Computed properties of Pt3Zn7 (Amm2)

Pt3Zn7 was built from Pt3Pd7 (Amm2) by replacing Pd by Zn.

We optimised the atoms and lattice with plane-wave r2SCAN in VASP, keeping the symmetry. For comparison we relaxed it with PBEsol (VASP) and the machine-learned potential PET-OMat-S.

Computing times, on virtual CPUs of a shared Intel Xeon server
Method | k-points | One run
r2SCAN (VASP) | 8×8×8 | 2.4 min on 16 CPUs
PBEsol (VASP) | 8×8×8 | 82 s on 6 CPUs
PET-OMat-S | n/a | under 1 s on 1 CPU
One run is the wall time to compute the 10-atom cell from scratch, at fixed geometry with those k-points, plus any analysis of its bands, orbitals and charges, which differs between methods.

The density of states is a broadened average over interpolated bands, and can be 20% or more from the value at the Fermi level itself.

The crystal is orthorhombic, Amm2 (No. 38), with a = 3.785 Å, b = 3.696 Å, c = 20.394 Å. Its sites are Zn 2a (0, 0, 0.9990), 2a (0, 0, 0.7975), 2a (0, 0, 0.5970), 2a (0, 0, 0.3925), 2b (1/2, 0, 0.7062), 2b (1/2, 0, 0.5010), 2b (1/2, 0, 0.1022); Pt 2a (0, 0, 0.1893), 2b (1/2, 0, 0.9101), 2b (1/2, 0, 0.3007).

Property | r2SCAN | PBEsol | PET-OMat-S
Formation energy (eV/atom) | −0.390 | −0.350 | −0.356
Volume per atom (Å³) | 14.26 | 14.04 | 14.80
Bulk modulus (GPa) | n/a | n/a | 117
Density of states at E_F (states/eV per atom) | 0.24 | 0.26 | n/a

It has no band gap in r2SCAN, and the states at the Fermi level are mainly Pt d and Zn p.

At 0 K, PET-OMat-S finds no imaginary vibration in a supercell of 40 atoms.